Relaxed structures from a DFT study of As on O's site in ZrO2 (P42/nmc)

They can include metastable forms and reference structures, such as a clean host or a free molecule. Learned potentials proposed many of the starting structures, and made any amorphous part.

A periodic cell (AsO39Zr20, charge +5), relaxed in r2SCAN:
60
Lattice="3.6008 7.2017 -5.2272 3.6008 7.2017 5.2272 7.2017 -3.6008 -5.2272" pbc="T T T"
O 9.9 3.126 -8.347
O 7.966 4.498 -7.6
Zr 6.258 4.512 -6.505
Zr 9.916 4.52 -6.461
O 13.977 10.035 -5.705
O 9.907 2.668 -5.632
O 10.05 6.383 -5.605
O 6.324 2.672 -5.396
O 6.176 6.421 -5.363
O 8.183 8.187 -5.057
O 8.141 0.947 -4.969
O 4.52 4.385 -5.006
O 8.111 4.591 -5.024
O 11.839 8.213 -4.991
As 6.596 -2.651 -4.298
Zr 4.507 2.572 -3.971
Zr 7.977 2.793 -3.975
Zr 11.794 6.27 -3.97
Zr 4.62 6.083 -3.911
Zr 8.058 6.4 -3.947
Zr 11.508 9.834 -3.751
Zr 8.099 9.885 -3.824
Zr 8.286 -0.674 -3.738
O 6.271 -1.273 -3.114
O 9.838 2.739 -3.011
O 9.897 6.289 -3.015
O 6.308 6.26 -2.783
O 2.814 2.665 -2.73
O 6.198 2.727 -2.739
O 9.801 9.836 -2.689
O 6.401 10 -2.683
O 4.619 0.716 -2.426
O 8.07 0.882 -2.368
O 7.983 4.478 -2.446
O 4.36 4.671 -2.406
O 8.075 8.026 -2.398
O 4.601 8.196 -2.366
O 11.745 8.162 -2.395
O 8.12 11.778 -2.418
Zr 9.87 4.503 -1.768
Zr 2.806 0.879 -1.429
Zr 6.145 4.518 -1.411
Zr 9.891 8.041 -1.285
Zr 6.29 8.059 -1.278
Zr 6.367 1.071 -1.161
Zr 2.612 4.321 -1.164
Zr 6.357 11.725 -1.242
O 10.209 6.173 -0.443
O 2.454 2.488 -0.069
O 6.439 2.861 -0.074
O 6.336 6.165 -0.14
O 6.306 9.857 -0.148
O 4.36 4.372 0.182
O 4.494 8.047 0.23
O 8.165 8.001 0.194
O 8.529 4.466 0.313
Zr 4.437 6.209 1.24
Zr 7.878 6.322 1.384
O 6.209 6.362 2.453
O 4.567 8.196 2.799

A periodic cell (AsO39Zr20, charge +4, atomic moments summing to 0.8 μB), relaxed in r2SCAN:
60
Lattice="3.6008 7.2017 -5.2272 3.6008 7.2017 5.2272 7.2017 -3.6008 -5.2272" pbc="T T T"
O 9.818 2.634 -7.929
O 8.107 4.55 -7.626
Zr 6.303 4.537 -6.544
Zr 9.914 4.528 -6.508
O 5.894 6.316 -5.681
O 9.878 2.744 -5.365
O 6.275 2.757 -5.402
O 9.95 6.369 -5.38
O 13.709 10.103 -5.318
O 8.044 1.051 -4.977
O 8.035 4.624 -5.033
O 7.979 8.11 -4.979
O 11.821 8.219 -4.999
O 4.347 4.391 -4.939
As 5.929 8.07 -4.391
Zr 8.079 2.862 -3.966
Zr 11.792 6.365 -3.989
Zr 7.954 -0.644 -3.888
Zr 4.645 2.593 -3.935
Zr 8.346 6.327 -3.873
Zr 4.325 6.059 -3.79
Zr 8.3 9.933 -3.81
Zr 11.721 9.933 -3.833
O 6.328 6.705 -3.2
O 6.294 9.454 -3.201
O 2.78 2.633 -3.016
O 6.266 -0.894 -2.779
O 10.004 6.268 -2.778
O 6.389 2.677 -2.741
O 9.785 2.736 -2.738
O 9.992 9.923 -2.722
O 8.194 0.741 -2.355
O 4.617 0.894 -2.447
O 4.552 4.544 -2.351
O 7.985 4.689 -2.43
O 11.712 8.041 -2.39
O 8.026 11.597 -2.384
O 4.424 7.998 -2.291
O 8.219 8.103 -2.344
Zr 2.739 0.896 -1.689
Zr 9.786 4.542 -1.41
Zr 6.386 0.875 -1.335
Zr 6.294 8.079 -1.279
Zr 9.958 8.105 -1.277
Zr 6.264 4.364 -1.174
Zr 2.665 4.521 -1.242
Zr 6.35 11.869 -1.166
O 2.254 2.668 -0.478
O 6.181 9.916 -0.46
O 6.244 6.233 -0.387
O 6.25 2.614 -0.095
O 10.03 6.208 -0.149
O 4.401 4.418 0.25
O 8.063 4.444 0.177
O 8.113 8.039 0.214
O 4.516 8.101 0.292
Zr 8.12 6.229 1.274
Zr 4.396 6.321 1.305
O 6.291 6.291 2.224
O 4.434 8.016 2.873
